Zr2RuNiBi2 (I-42d)

This crystal was modelled from Zr2FeNiBi2 (I-42d) by replacing Fe by Ru.

Method
We optimised the atoms and lattice with plane-wave HSE06 in our DFT code, keeping the symmetry. For comparison we relaxed it with r2SCAN (our DFT code), the machine-learned potential PET-OMat-S+D3(BJ) and r2SCAN+rVV10 (our DFT code).

Computing times, on virtual CPUs of a shared AMD EPYC server
Method | k-points | One run
HSE06 (our DFT code) | 6×6×6 | 55 s on 12 CPUs
r2SCAN (our DFT code) | 6×6×6 | 1.7 min on 1 CPU
r2SCAN+rVV10 (our DFT code) | 6×6×6 | 67 s on 1 CPU
mBEEF (VASP) | 6×6×6 | not given
DD-PBE0+SOC (our DFT code) | 3×3×3 | 2.2 min on 6 CPUs
PET-OMat-S+D3(BJ) | n/a | under 1 s on 1 CPU
PBEsol+DMFT (w2dynamics) | 6×6×6 | not given
One run is the wall time to compute the 12-atom cell from scratch, at fixed geometry with those k-points, plus any analysis of its bands, orbitals and charges, which differs between methods. One run of DD-PBE0+SOC (our DFT code) leaves out the run for its permittivity. DMFT's k-points and times are for primitive cells, which can have fewer atoms, and one run covers its bands and all the iterations of its loop.

The properties listed below are for a state with no moment on Ni. Spin-orbit coupling is left out of the properties listed below, though the crystal holds Bi.

Structure
data_Zr2RuNiBi2
_symmetry_space_group_name_H-M 'I-42d'
_symmetry_Int_Tables_number 122
_cell_length_a 6.301
_cell_length_b 6.301
_cell_length_c 12.576
_cell_angle_alpha 90
_cell_angle_beta 90
_cell_angle_gamma 90
loop_
_atom_site_label
_atom_site_fract_x
_atom_site_fract_y
_atom_site_fract_z
Ru1 0 0 0
Ni1 0 0 0.5
Zr1 0.25 0.2551 0.375
Bi1 0.2595 0.25 0.125

Properties
Property | HSE06 | r2SCAN | PET-OMat-S+D3(BJ) | r2SCAN+rVV10
Band gap (eV) | 0.70 | 0.54 | n/a | 0.53
Formation energy (eV/atom) | −0.642 | −0.539 | −0.440 | −0.546
Volume per atom (Å³) | 20.81 | 21.12 | 20.77 | 20.90
Bulk modulus (GPa) | n/a | n/a | 123 | n/a
Harmonic-mean electron mass (m_e) | n/a | 0.642 | n/a | 0.638
Harmonic-mean hole mass (m_e) | n/a | 0.44 | n/a | 0.45
Shear modulus (GPa) | n/a | n/a | 62 | n/a

In HSE06 the gap is indirect. Dynamical mean-field theory (PBEsol+DMFT in w2dynamics; U = 8.5 eV and J = 0.93 eV on Ni d; U = 4.7 eV and J = 0.62 eV on Ru d) describes the paramagnet at 600 K. Such results depend on U and J, and a gap is typically 0.6 eV off. The paramagnet is an insulator, whose states are 34% Ru and Ni d just below the gap and 26% just above. It has a gap of about 0.4 eV and no large unscreened d moment.

Stability
At 0 K, PBEsol in our DFT code finds no imaginary vibration at the zone centre.